Relaxed structures: Ca2PdZn7

In Ca2PdZn7, one Ca atom in 6 was replaced by Sr or Y. All runs used one cell of 30 atoms, in which the atoms and the lattice relaxed.

Ca2PdZn7 (C222), relaxed in r2SCAN (our DFT code):
{"group": "C222", "cell": {"a": 5.794, "b": 5.822, "c": 10.907}, "sites": [["Ca", "4k", 0.25, 0.25, 0.2516], ["Pd", "2a", 0, 0, 0], ["Zn", "2b", 0, 0.5, 0], ["Zn", "2c", 0, 0.5, 0.5], ["Zn", "2d", 0, 0, 0.5], ["Zn", "4k", 0.25, 0.25, 0.6364], ["Zn", "4k", 0.25, 0.25, 0.8638]]}

Ca2PdZn7 (C222), relaxed in PBEsol (our DFT code):
{"group": "C222", "cell": {"a": 5.734, "b": 5.758, "c": 10.896}, "sites": [["Ca", "4k", 0.25, 0.25, 0.2509], ["Pd", "2a", 0, 0, 0], ["Zn", "2b", 0, 0.5, 0], ["Zn", "2c", 0, 0.5, 0.5], ["Zn", "2d", 0, 0, 0.5], ["Zn", "4k", 0.25, 0.25, 0.6371], ["Zn", "4k", 0.25, 0.25, 0.8624]]}

Ca2PdZn7 (C222), relaxed in SOGGA (VASP):
{"group": "C222", "cell": {"a": 5.713, "b": 5.733, "c": 10.898}, "sites": [["Ca", "4k", 0.25, 0.25, 0.2511], ["Pd", "2a", 0, 0, 0], ["Zn", "2b", 0, 0.5, 0], ["Zn", "2c", 0, 0.5, 0.5], ["Zn", "2d", 0, 0, 0.5], ["Zn", "4k", 0.25, 0.25, 0.6372], ["Zn", "4k", 0.25, 0.25, 0.8622]]}

Ca2PdZn7 (C222), relaxed in HSE06 (our DFT code):
{"group": "C222", "cell": {"a": 5.864, "b": 5.906, "c": 11.11}, "sites": [["Ca", "4k", 0.25, 0.25, 0.2501], ["Pd", "2a", 0, 0, 0], ["Zn", "2b", 0, 0.5, 0], ["Zn", "2c", 0, 0.5, 0.5], ["Zn", "2d", 0, 0, 0.5], ["Zn", "4k", 0.25, 0.25, 0.6383], ["Zn", "4k", 0.25, 0.25, 0.8651]]}

Sr substituting for Ca in Ca2PdZn7 (C222), 1 in 6, relaxed in r2SCAN (our DFT code):
30
Lattice="4.1132 4.114 0 8.3085 -4.1957 0 0 0 -10.8789" pbc="T T T"
Zn 10.351 -0.068 -9.597
Zn 2.145 -0.081 -9.342
Zn 6.136 0.027 -9.342
Sr 8.295 -2.125 -8.264
Ca 8.275 2 -8.092
Ca 4.12 2.06 -8.092
Zn 10.351 -0.068 -6.988
Zn 2.068 -0.009 -6.856
Zn 6.213 -0.045 -6.856
Zn 8.26 -4.137 -5.424
Zn 6.28 -2.158 -5.423
Zn 10.309 -2.092 -5.423
Zn 8.329 -0.113 -5.424
Zn 4.141 -0.027 -5.42
Zn 6.197 2.03 -5.419
Zn 8.296 1.988 -4.012
Zn 4.098 2.072 -4.012
Zn 8.295 -2.125 -3.847
Ca 2.055 -0.007 -2.773
Ca 6.227 -0.047 -2.773
Ca 10.351 -0.068 -2.627
Zn 4.11 -2.045 -1.561
Zn 4.171 1.99 -1.561
Zn 8.295 -2.125 -1.312
Zn 6.1 -1.992 -0.016
Pd 4.141 -0.027 -0.022
Pd 8.149 0.072 -0.017
Zn 2.181 1.937 -0.016
Zn 6.197 2.03 -0.021
Pd 4.245 3.987 -0.017

Sr substituting for Ca in Ca2PdZn7 (C222), 1 in 6, relaxed in PBEsol (our DFT code):
30
Lattice="4.0697 4.0714 0 8.2289 -4.1606 0 0 0 -10.8463" pbc="T T T"
Zn 10.249 -0.074 -9.56
Zn 2.128 -0.085 -9.295
Zn 6.071 0.025 -9.295
Sr 8.214 -2.11 -8.256
Ca 4.077 2.038 -8.071
Ca 8.192 1.974 -8.071
Zn 10.249 -0.074 -6.99
Zn 6.158 -0.054 -6.839
Zn 2.041 -0.006 -6.839
Zn 8.175 -4.093 -5.41
Zn 6.23 -2.147 -5.41
Zn 10.198 -2.073 -5.41
Zn 8.253 -0.127 -5.41
Zn 4.1 -0.03 -5.404
Zn 6.134 2.006 -5.403
Zn 8.22 1.956 -4.002
Zn 4.049 2.056 -4.002
Zn 8.214 -2.11 -3.813
Ca 6.167 -0.051 -2.761
Ca 2.032 -0.008 -2.761
Ca 10.249 -0.074 -2.598
Zn 4.067 -2.02 -1.576
Zn 4.132 1.961 -1.576
Zn 8.214 -2.11 -1.304
Zn 6.033 -1.972 -0.013
Pd 4.1 -0.03 -0.021
Pd 8.062 0.078 -0.016
Zn 2.166 1.912 -0.013
Zn 6.134 2.006 -0.022
Pd 4.207 3.934 -0.016

Sr substituting for Ca in Ca2PdZn7 (C222), 1 in 6, relaxed in SOGGA (VASP):
30
Lattice="4.054 4.056 0 8.1969 -4.1445 0 0 0 -10.8457" pbc="T T T"
Zn 10.209 -0.074 -9.552
Zn 2.119 -0.082 -9.293
Zn 6.048 0.023 -9.293
Sr 8.182 -2.102 -8.254
Ca 4.062 2.029 -8.068
Ca 8.159 1.968 -8.068
Zn 10.209 -0.074 -6.992
Zn 6.134 -0.054 -6.84
Zn 2.033 -0.005 -6.84
Zn 8.143 -4.076 -5.41
Zn 6.208 -2.139 -5.41
Zn 10.156 -2.065 -5.41
Zn 8.221 -0.128 -5.41
Zn 4.084 -0.03 -5.403
Zn 6.111 1.998 -5.402
Zn 8.189 1.948 -4.001
Zn 4.032 2.049 -4.001
Zn 8.182 -2.102 -3.809
Ca 6.142 -0.051 -2.764
Ca 2.025 -0.008 -2.764
Ca 10.209 -0.074 -2.599
Zn 4.05 -2.011 -1.58
Zn 4.117 1.952 -1.58
Zn 8.182 -2.102 -1.306
Zn 6.01 -1.967 -0.014
Pd 4.084 -0.03 -0.021
Pd 8.034 0.079 -0.015
Zn 2.157 1.908 -0.014
Zn 6.111 1.998 -0.022
Pd 4.188 3.918 -0.015

Sr substituting for Ca in Ca2PdZn7 (C222), 1 in 6, relaxed in HSE06 (our DFT code):
30
Lattice="4.1601 4.1624 0 8.4418 -4.2837 0 0 0 -11.0578" pbc="T T T"
Zn 10.502 -0.101 -9.85
Zn 2.198 -0.108 -9.475
Zn 6.203 0.028 -9.475
Sr 8.422 -2.182 -8.461
Ca 8.39 1.996 -8.221
Ca 4.171 2.086 -8.221
Zn 10.502 -0.101 -7.174
Zn 6.318 -0.082 -6.967
Zn 2.084 0.001 -6.967
Zn 8.369 -4.193 -5.516
Zn 6.41 -2.233 -5.516
Zn 10.433 -2.131 -5.516
Zn 8.474 -0.172 -5.516
Zn 4.201 -0.04 -5.509
Zn 6.281 2.041 -5.508
Zn 8.432 1.973 -4.086
Zn 4.129 2.108 -4.086
Zn 8.422 -2.182 -3.83
Ca 6.324 -0.068 -2.821
Ca 2.077 -0.013 -2.821
Ca 10.502 -0.101 -2.601
Zn 4.153 -2.065 -1.609
Zn 4.248 1.984 -1.609
Zn 8.422 -2.182 -1.231
Zn 6.134 -1.984 -0.012
Pd 4.201 -0.04 -0.024
Pd 8.214 0.104 -0.018
Zn 2.267 1.903 -0.012
Zn 6.281 2.041 -0.022
Pd 4.348 3.977 -0.018

Y substituting for Ca in Ca2PdZn7 (C222), 1 in 6, relaxed in r2SCAN (our DFT code):
30
Lattice="4.0848 4.097 0 8.2018 -4.1293 0 0 0 -10.8579" pbc="T T T"
Zn 6.163 -2.091 -10.83
Zn 10.23 -2.06 -10.83
Pd 4.096 -0.011 -10.845
Zn 6.138 2.038 -10.84
Zn 2.027 0.017 -9.374
Zn 6.164 -0.039 -9.374
Zn 10.239 -0.027 -9.354
Ca 4.102 -2.06 -8.133
Y 8.196 -2.075 -8.111
Ca 4.089 2.039 -8.133
Zn 2.031 0.008 -6.91
Zn 6.16 -0.03 -6.91
Zn 10.239 -0.027 -6.921
Zn 8.188 -4.105 -5.438
Zn 6.171 -2.081 -5.442
Zn 10.222 -2.069 -5.442
Zn 4.096 -0.011 -5.446
Zn 8.205 -0.045 -5.438
Zn 6.138 2.038 -5.443
Zn 8.198 2.023 -3.971
Zn 4.078 2.053 -3.971
Zn 8.196 -2.075 -3.935
Ca 2.05 -0.013 -2.737
Ca 6.141 -0.009 -2.737
Ca 10.239 -0.027 -2.722
Zn 4.112 -2.054 -1.481
Zn 8.196 -2.075 -1.472
Zn 4.079 2.032 -1.481
Pd 8.203 -0.016 -0.003
Pd 12.275 -0.038 -0.003

Y substituting for Ca in Ca2PdZn7 (C222), 1 in 6, relaxed in PBEsol (our DFT code):
30
Lattice="4.0367 4.0445 0 8.1155 -4.0865 0 0 0 -10.8554" pbc="T T T"
Pd 8.113 -0.026 -10.854
Pd 12.141 -0.045 -10.854
Zn 6.096 -2.069 -10.829
Zn 10.121 -2.045 -10.829
Pd 4.051 -0.014 -10.844
Zn 6.069 2.008 -10.839
Zn 2.007 0.016 -9.355
Zn 6.095 -0.044 -9.355
Zn 10.127 -0.035 -9.336
Y 8.108 -2.057 -8.119
Ca 4.058 -2.04 -8.136
Ca 4.043 2.012 -8.136
Zn 2.009 0.008 -6.915
Zn 6.092 -0.036 -6.915
Zn 10.127 -0.035 -6.924
Zn 8.104 -4.062 -5.44
Zn 6.105 -2.061 -5.44
Zn 10.112 -2.054 -5.44
Zn 8.113 -0.052 -5.44
Zn 4.051 -0.014 -5.443
Zn 6.069 2.008 -5.441
Zn 4.031 2.026 -3.962
Zn 8.107 1.99 -3.962
Zn 8.108 -2.057 -3.928
Ca 2.028 -0.013 -2.73
Ca 6.074 -0.015 -2.73
Ca 10.127 -0.035 -2.716
Zn 8.108 -2.057 -1.489
Zn 4.067 -2.036 -1.497
Zn 4.034 2.008 -1.497

Y substituting for Ca in Ca2PdZn7 (C222), 1 in 6, relaxed in SOGGA (VASP):
30
Lattice="4.0221 4.0305 0 8.0734 -4.0598 0 0 0 -10.873" pbc="T T T"
Pd 4.032 -0.01 -10.862
Pd 8.074 -0.02 -10.871
Pd 12.085 -0.029 -10.871
Zn 6.043 2.005 -10.854
Zn 6.066 -2.053 -10.846
Zn 10.071 -2.026 -10.846
Zn 1.999 0.018 -9.367
Zn 6.065 -0.038 -9.367
Zn 10.08 -0.024 -9.35
Ca 4.037 -2.029 -8.15
Y 8.068 -2.04 -8.133
Ca 4.026 2.009 -8.15
Zn 2.002 0.009 -6.931
Zn 6.061 -0.029 -6.931
Zn 10.08 -0.024 -6.939
Zn 8.063 -4.039 -5.451
Zn 6.071 -2.044 -5.451
Zn 10.066 -2.035 -5.451
Zn 8.074 -0.04 -5.451
Zn 4.032 -0.01 -5.45
Zn 6.043 2.005 -5.45
Zn 4.015 2.022 -3.962
Zn 8.071 1.989 -3.962
Zn 8.068 -2.04 -3.936
Ca 2.019 -0.011 -2.732
Ca 6.045 -0.009 -2.732
Ca 10.08 -0.024 -2.722
Zn 4.046 -2.025 -1.5
Zn 8.068 -2.04 -1.498
Zn 4.018 2.005 -1.5

Y substituting for Ca in Ca2PdZn7 (C222), 1 in 6, relaxed in HSE06 (our DFT code):
30
Lattice="4.1226 4.1539 0 8.2921 -4.201 0 0 0 -11.0489" pbc="T T T"
Zn 6.242 -2.145 -11.004
Zn 10.326 -2.088 -11.004
Pd 4.138 -0.016 -11.034
Zn 6.2 2.061 -11.024
Zn 6.244 -0.053 -9.562
Zn 2.032 0.022 -9.562
Zn 10.346 -0.039 -9.511
Ca 4.153 -2.095 -8.298
Y 8.284 -2.116 -8.263
Ca 4.123 2.063 -8.298
Zn 2.047 0.006 -7.061
Zn 6.229 -0.037 -7.061
Zn 10.346 -0.039 -7.05
Zn 8.284 -4.177 -5.53
Zn 6.24 -2.112 -5.546
Zn 10.329 -2.12 -5.546
Zn 8.284 -0.055 -5.53
Zn 4.138 -0.016 -5.545
Zn 6.2 2.061 -5.544
Zn 8.284 -2.116 -3.986
Zn 8.284 2.045 -4.019
Zn 4.115 2.078 -4.019
Ca 2.071 -0.019 -2.769
Ca 6.206 -0.012 -2.769
Ca 10.346 -0.039 -2.761
Zn 4.165 -2.085 -1.488
Zn 8.284 -2.116 -1.489
Zn 4.111 2.054 -1.488
Pd 12.385 -0.052 -0.011
Pd 8.306 -0.027 -0.011
